Cubic BaSb2 from first principles

BaSb2 was built from BaSb2 (P21/m) by relaxing it anew from the pyrite structure.

Method
Structure relaxed by PBE in the program GPAW. Relaxed separately: the machine-learned potential PET-OMat-S.

Computing times, on virtual CPUs of a shared server
Method | k-points | One run
PBE (GPAW) | 4×4×4 | 4.5 min on 4 CPUs
SCAN (VASP) | 4×4×4 | not given
PET-OMat-S | n/a | under 1 s on 1 CPU
One run is the wall time to compute the 12-atom cell from scratch, at fixed geometry with those k-points, plus any analysis of its bands, orbitals and charges, which differs between methods.

A machine-learned potential finds that this structure, once disturbed, distorts and gains at least 418 meV per atom. The density of states is a broadened average over interpolated bands, and can be 20% or more from the value at the Fermi level itself.

Structure
The crystal is cubic (Pa-3). Its primitive cell in POSCAR format:
BaSb2
1.0
8.2546 0 0
0 8.2546 0
0 0 8.2546
Ba Sb
4 8
Direct
0 0 0
0.5 0 0.5
0 0.5 0.5
0.5 0.5 0
0.4061 0.4061 0.4061
0.0939 0.5939 0.9061
0.5939 0.9061 0.0939
0.9061 0.0939 0.5939
0.5939 0.5939 0.5939
0.9061 0.4061 0.0939
0.4061 0.0939 0.9061
0.0939 0.9061 0.4061

Properties
Property | PBE | PET-OMat-S
Formation energy (eV/atom) | −0.255 | −0.240
Volume per atom (Å³) | 46.87 | 47.56
Density of states within 0.4 eV of E_F (states/eV per atom) | 1.31 | n/a
Highest phonon at Γ (cm⁻¹) | 199 | 204

It has no band gap in PBE, and the states at the Fermi level are mainly Sb p.

Experiment
A sample of this composition has been made, with a cell that fits P21/m (quoted by COD entry 8100903, 2001).

Stability
At 0 K, PBE finds it unstable, with imaginary vibration at the zone centre (down to 27i cm⁻¹). In PBE another structure, of space group P21/m, lies 473 meV/atom lower.